Relaxed structures: C7H6N4S

Hydrostatic pressure was applied to C7H6N4S. The atoms and the lattice relaxed at each pressure.

C7H6N4S (P-1), relaxed in r2SCAN+D4 (our DFT code):
{"group": "P-1", "cell": {"a": 3.833, "b": 8.599, "c": 11.846, "alpha": 87.05, "beta": 88.7, "gamma": 83.08}, "sites": [["C", "2i", 0.1538, 0.7295, 0.5263], ["C", "2i", 0.1868, 0.1643, 0.9418], ["C", "2i", 0.3267, 0.143, 0.8329], ["C", "2i", 0.4221, 0.5965, 0.2542], ["C", "2i", 0.4369, 0.8203, 0.3442], ["C", "2i", 0.4405, 0.4706, 0.1726], ["C", "2i", 0.4732, 0.2506, 0.76], ["H", "2i", 0.0013, 0.6328, 0.5467], ["H", "2i", 0.0119, 0.1588, 0.4683], ["H", "2i", 0.2891, 0.5734, 0.8497], ["H", "2i", 0.3099, 0.5134, 0.0941], ["H", "2i", 0.3122, 0.3724, 0.2079], ["H", "2i", 0.3682, 0.7237, 0.5858], ["N", "2i", 0.064, 0.1842, 0.031], ["N", "2i", 0.2837, 0.5788, 0.357], ["N", "2i", 0.2909, 0.7138, 0.4123], ["N", "2i", 0.4996, 0.0334, 0.6437], ["S", "2i", 0.3261, 0.9717, 0.7624]]}

C7H6N4S (P-1), relaxed in LDA (CP2K):
{"group": "P-1", "cell": {"a": 3.689, "b": 8.36, "c": 11.549, "alpha": 86.88, "beta": 88.15, "gamma": 82.28}, "sites": [["C", "2i", 0.1362, 0.7278, 0.5305], ["C", "2i", 0.1672, 0.1608, 0.9464], ["C", "2i", 0.3153, 0.139, 0.8356], ["C", "2i", 0.426, 0.5936, 0.2516], ["C", "2i", 0.4343, 0.8213, 0.3454], ["C", "2i", 0.4456, 0.4672, 0.167], ["C", "2i", 0.4679, 0.25, 0.7616], ["H", "2i", 0.0144, 0.3751, 0.4462], ["H", "2i", 0.0492, 0.1577, 0.464], ["H", "2i", 0.2712, 0.5829, 0.8564], ["H", "2i", 0.3055, 0.3659, 0.2011], ["H", "2i", 0.3139, 0.5149, 0.0855], ["H", "2i", 0.3589, 0.725, 0.592], ["N", "2i", 0.0372, 0.1812, 0.0387], ["N", "2i", 0.2794, 0.5744, 0.3572], ["N", "2i", 0.2829, 0.7114, 0.4146], ["N", "2i", 0.4962, 0.9715, 0.358], ["S", "2i", 0.3218, 0.963, 0.7628]]}

C7H6N4S (P-1), at 0.5 GPa, relaxed in r2SCAN+D3(BJ) (our DFT code) (doubtful: two programs disagree under rVV10):
{"group": "P-1", "cell": {"a": 3.746, "b": 8.495, "c": 11.684, "alpha": 87.24, "beta": 89.28, "gamma": 82.67}, "sites": [["C", "2i", 0.1544, 0.729, 0.5299], ["C", "2i", 0.185, 0.1633, 0.9435], ["C", "2i", 0.3265, 0.1413, 0.8334], ["C", "2i", 0.4225, 0.5948, 0.2538], ["C", "2i", 0.4344, 0.4684, 0.1702], ["C", "2i", 0.441, 0.8205, 0.3462], ["C", "2i", 0.4715, 0.2507, 0.76], ["H", "2i", 0.0016, 0.6307, 0.5501], ["H", "2i", 0.0183, 0.158, 0.4656], ["H", "2i", 0.291, 0.5778, 0.8535], ["H", "2i", 0.2964, 0.5137, 0.0912], ["H", "2i", 0.303, 0.3697, 0.2056], ["H", "2i", 0.3734, 0.7241, 0.5909], ["N", "2i", 0.0593, 0.1843, 0.0335], ["N", "2i", 0.2858, 0.5765, 0.3581], ["N", "2i", 0.2962, 0.7124, 0.415], ["N", "2i", 0.4957, 0.0315, 0.641], ["S", "2i", 0.3257, 0.9683, 0.7613]]}

C7H6N4S (P-1), at 0.5 GPa, relaxed in rVV10 (our DFT code) (doubtful: two programs disagree under rVV10):
{"group": "P-1", "cell": {"a": 3.753, "b": 8.484, "c": 11.672, "alpha": 87.22, "beta": 89.13, "gamma": 82.46}, "sites": [["C", "2i", 0.1473, 0.7286, 0.5314], ["C", "2i", 0.18, 0.1634, 0.945], ["C", "2i", 0.3253, 0.1403, 0.8347], ["C", "2i", 0.4248, 0.5944, 0.2526], ["C", "2i", 0.4366, 0.822, 0.3463], ["C", "2i", 0.4413, 0.4679, 0.1677], ["C", "2i", 0.4715, 0.2496, 0.7605], ["H", "2i", 0.0064, 0.3704, 0.4483], ["H", "2i", 0.0265, 0.1573, 0.4636], ["H", "2i", 0.2813, 0.5789, 0.8553], ["H", "2i", 0.306, 0.5144, 0.0877], ["H", "2i", 0.3082, 0.368, 0.2019], ["H", "2i", 0.3674, 0.7228, 0.5929], ["N", "2i", 0.0505, 0.185, 0.0355], ["N", "2i", 0.2849, 0.5748, 0.3576], ["N", "2i", 0.2913, 0.7125, 0.4154], ["N", "2i", 0.4969, 0.9717, 0.3593], ["S", "2i", 0.3291, 0.9639, 0.7626]]}

C7H6N4S (P-1), at 0.5 GPa, relaxed in r2SCAN+D4 (our DFT code):
{"group": "P-1", "cell": {"a": 3.759, "b": 8.517, "c": 11.697, "alpha": 87.2, "beta": 89.34, "gamma": 82.88}, "sites": [["C", "2i", 0.1548, 0.7291, 0.5295], ["C", "2i", 0.1851, 0.1637, 0.9432], ["C", "2i", 0.3264, 0.1418, 0.8333], ["C", "2i", 0.4223, 0.5951, 0.2541], ["C", "2i", 0.4354, 0.4687, 0.1709], ["C", "2i", 0.4402, 0.8205, 0.346], ["C", "2i", 0.4719, 0.2507, 0.7598], ["H", "2i", 0.0016, 0.6311, 0.5497], ["H", "2i", 0.016, 0.1583, 0.4658], ["H", "2i", 0.2906, 0.5769, 0.8522], ["H", "2i", 0.2989, 0.5132, 0.0917], ["H", "2i", 0.3044, 0.3701, 0.2063], ["H", "2i", 0.3734, 0.7239, 0.5904], ["N", "2i", 0.0596, 0.1845, 0.0329], ["N", "2i", 0.2853, 0.577, 0.3582], ["N", "2i", 0.2951, 0.7127, 0.4147], ["N", "2i", 0.4961, 0.0318, 0.6416], ["S", "2i", 0.3254, 0.9689, 0.7617]]}

C7H6N4S (P-1), at 1 GPa, relaxed in r2SCAN+D3(BJ) (our DFT code):
{"group": "P-1", "cell": {"a": 3.693, "b": 8.454, "c": 11.543, "alpha": 87.29, "beta": 89.96, "gamma": 82.75}, "sites": [["C", "2i", 0.1538, 0.7286, 0.5325], ["C", "2i", 0.1819, 0.163, 0.9444], ["C", "2i", 0.326, 0.1402, 0.8337], ["C", "2i", 0.4237, 0.5941, 0.2539], ["C", "2i", 0.4337, 0.4674, 0.1692], ["C", "2i", 0.442, 0.8209, 0.3474], ["C", "2i", 0.4705, 0.2504, 0.7597], ["H", "2i", 0.0019, 0.37, 0.4478], ["H", "2i", 0.02, 0.1577, 0.4635], ["H", "2i", 0.2887, 0.579, 0.8544], ["H", "2i", 0.2918, 0.513, 0.0892], ["H", "2i", 0.3012, 0.3681, 0.2047], ["H", "2i", 0.376, 0.723, 0.5951], ["N", "2i", 0.0527, 0.185, 0.0346], ["N", "2i", 0.2871, 0.5755, 0.3592], ["N", "2i", 0.2977, 0.712, 0.4168], ["N", "2i", 0.4954, 0.0301, 0.6396], ["S", "2i", 0.3267, 0.966, 0.761]]}

C7H6N4S (P-1), at 1 GPa, relaxed in rVV10 (our DFT code):
{"group": "P-1", "cell": {"a": 3.705, "b": 8.451, "c": 11.547, "alpha": 87.3, "beta": 89.81, "gamma": 82.57}, "sites": [["C", "2i", 0.1468, 0.7282, 0.5336], ["C", "2i", 0.1776, 0.1631, 0.9458], ["C", "2i", 0.3251, 0.1393, 0.835], ["C", "2i", 0.4257, 0.5939, 0.2526], ["C", "2i", 0.4375, 0.8224, 0.3474], ["C", "2i", 0.4403, 0.4672, 0.1666], ["C", "2i", 0.4708, 0.2494, 0.7604], ["H", "2i", 0.01, 0.3709, 0.4468], ["H", "2i", 0.0277, 0.1571, 0.4619], ["H", "2i", 0.2796, 0.5794, 0.8566], ["H", "2i", 0.3004, 0.5138, 0.0858], ["H", "2i", 0.3071, 0.3665, 0.201], ["H", "2i", 0.3696, 0.7217, 0.5966], ["N", "2i", 0.0447, 0.1856, 0.0365], ["N", "2i", 0.286, 0.5739, 0.3584], ["N", "2i", 0.2927, 0.7121, 0.417], ["N", "2i", 0.4972, 0.9728, 0.3606], ["S", "2i", 0.3302, 0.962, 0.7623]]}

C7H6N4S (P-1), at 1 GPa, relaxed in r2SCAN+D4 (our DFT code):
{"group": "P-1", "cell": {"a": 3.704, "b": 8.475, "c": 11.55, "alpha": 92.75, "beta": 90.02, "gamma": 97.06}, "sites": [["C", "2i", 0.1539, 0.2713, 0.5323], ["C", "2i", 0.182, 0.8366, 0.9441], ["C", "2i", 0.3261, 0.8594, 0.8336], ["C", "2i", 0.4233, 0.4057, 0.2543], ["C", "2i", 0.4346, 0.5324, 0.17], ["C", "2i", 0.441, 0.179, 0.3473], ["C", "2i", 0.471, 0.7496, 0.7596], ["H", "2i", 0.0023, 0.6304, 0.448], ["H", "2i", 0.0183, 0.8421, 0.4635], ["H", "2i", 0.2883, 0.4218, 0.8531], ["H", "2i", 0.294, 0.4875, 0.0897], ["H", "2i", 0.3025, 0.6316, 0.2055], ["H", "2i", 0.3757, 0.277, 0.5949], ["N", "2i", 0.0528, 0.8148, 0.0342], ["N", "2i", 0.2864, 0.4241, 0.3594], ["N", "2i", 0.2964, 0.2877, 0.4166], ["N", "2i", 0.4962, 0.9697, 0.6401], ["S", "2i", 0.3266, 0.0334, 0.7614]]}

C7H6N4S (P-1), at 1.5 GPa, relaxed in r2SCAN+D3(BJ) (our DFT code):
{"group": "P-1", "cell": {"a": 3.65, "b": 8.419, "c": 11.433, "alpha": 92.68, "beta": 90.46, "gamma": 97.24}, "sites": [["C", "2i", 0.1537, 0.2717, 0.5347], ["C", "2i", 0.1799, 0.8373, 0.9452], ["C", "2i", 0.326, 0.8607, 0.8341], ["C", "2i", 0.4237, 0.4064, 0.254], ["C", "2i", 0.4312, 0.5333, 0.1683], ["C", "2i", 0.4429, 0.1787, 0.3485], ["C", "2i", 0.4702, 0.7498, 0.7596], ["H", "2i", 0.0039, 0.6293, 0.4459], ["H", "2i", 0.0218, 0.8425, 0.4617], ["H", "2i", 0.2856, 0.4871, 0.0876], ["H", "2i", 0.289, 0.4199, 0.8556], ["H", "2i", 0.2976, 0.6329, 0.204], ["H", "2i", 0.3785, 0.2776, 0.5985], ["N", "2i", 0.0474, 0.8144, 0.0356], ["N", "2i", 0.2876, 0.4253, 0.3602], ["N", "2i", 0.299, 0.2884, 0.4184], ["N", "2i", 0.4946, 0.9709, 0.6384], ["S", "2i", 0.3273, 0.0357, 0.7608]]}

C7H6N4S (P-1), at 1.5 GPa, relaxed in rVV10 (our DFT code):
{"group": "P-1", "cell": {"a": 3.665, "b": 8.423, "c": 11.442, "alpha": 92.67, "beta": 90.33, "gamma": 97.4}, "sites": [["C", "2i", 0.1469, 0.2721, 0.5356], ["C", "2i", 0.1759, 0.8371, 0.9465], ["C", "2i", 0.3254, 0.8615, 0.8353], ["C", "2i", 0.4256, 0.4065, 0.2527], ["C", "2i", 0.4377, 0.5333, 0.1658], ["C", "2i", 0.4385, 0.1774, 0.3484], ["C", "2i", 0.4706, 0.7508, 0.7602], ["H", "2i", 0.0116, 0.6285, 0.445], ["H", "2i", 0.0291, 0.8431, 0.4603], ["H", "2i", 0.2803, 0.4202, 0.8578], ["H", "2i", 0.2935, 0.4862, 0.0844], ["H", "2i", 0.3042, 0.6344, 0.2005], ["H", "2i", 0.3723, 0.2788, 0.5998], ["N", "2i", 0.0401, 0.8139, 0.0373], ["N", "2i", 0.2865, 0.4267, 0.3593], ["N", "2i", 0.2942, 0.2882, 0.4185], ["N", "2i", 0.498, 0.0264, 0.3617], ["S", "2i", 0.331, 0.0395, 0.7621]]}

C7H6N4S (P-1), at 1.5 GPa, relaxed in r2SCAN+D4 (our DFT code):
{"group": "P-1", "cell": {"a": 3.66, "b": 8.436, "c": 11.44, "alpha": 92.71, "beta": 90.5, "gamma": 97.1}, "sites": [["C", "2i", 0.1537, 0.2716, 0.5346], ["C", "2i", 0.18, 0.8369, 0.945], ["C", "2i", 0.3261, 0.8603, 0.834], ["C", "2i", 0.4234, 0.4062, 0.2543], ["C", "2i", 0.432, 0.5331, 0.169], ["C", "2i", 0.4419, 0.1787, 0.3484], ["C", "2i", 0.4707, 0.7497, 0.7594], ["H", "2i", 0.0042, 0.6297, 0.446], ["H", "2i", 0.0206, 0.8423, 0.4617], ["H", "2i", 0.2877, 0.4876, 0.088], ["H", "2i", 0.2885, 0.4206, 0.8544], ["H", "2i", 0.2988, 0.6327, 0.2047], ["H", "2i", 0.3782, 0.2775, 0.5983], ["N", "2i", 0.0476, 0.8143, 0.0352], ["N", "2i", 0.287, 0.4249, 0.3603], ["N", "2i", 0.2978, 0.2881, 0.4183], ["N", "2i", 0.4954, 0.9707, 0.6388], ["S", "2i", 0.3273, 0.0351, 0.7611]]}

C7H6N4S (P-1), at 1.5 GPa, relaxed in LDA (CP2K):
{"group": "P-1", "cell": {"a": 3.556, "b": 8.268, "c": 11.2, "alpha": 92.85, "beta": 90.25, "gamma": 97.58}, "sites": [["C", "2i", 0.1401, 0.2732, 0.5374], ["C", "2i", 0.1635, 0.84, 0.9483], ["C", "2i", 0.3162, 0.8636, 0.836], ["C", "2i", 0.4264, 0.4078, 0.2518], ["C", "2i", 0.4353, 0.5344, 0.1641], ["C", "2i", 0.4397, 0.178, 0.3491], ["C", "2i", 0.4662, 0.7504, 0.7608], ["H", "2i", 0.0193, 0.6237, 0.441], ["H", "2i", 0.0476, 0.8436, 0.4584], ["H", "2i", 0.2751, 0.4149, 0.8607], ["H", "2i", 0.2881, 0.4852, 0.0806], ["H", "2i", 0.2938, 0.6371, 0.1987], ["H", "2i", 0.3723, 0.2787, 0.6032], ["N", "2i", 0.0256, 0.8174, 0.0413], ["N", "2i", 0.2829, 0.4278, 0.3599], ["N", "2i", 0.2902, 0.2899, 0.4197], ["N", "2i", 0.4992, 0.9742, 0.6377], ["S", "2i", 0.324, 0.042, 0.7613]]}
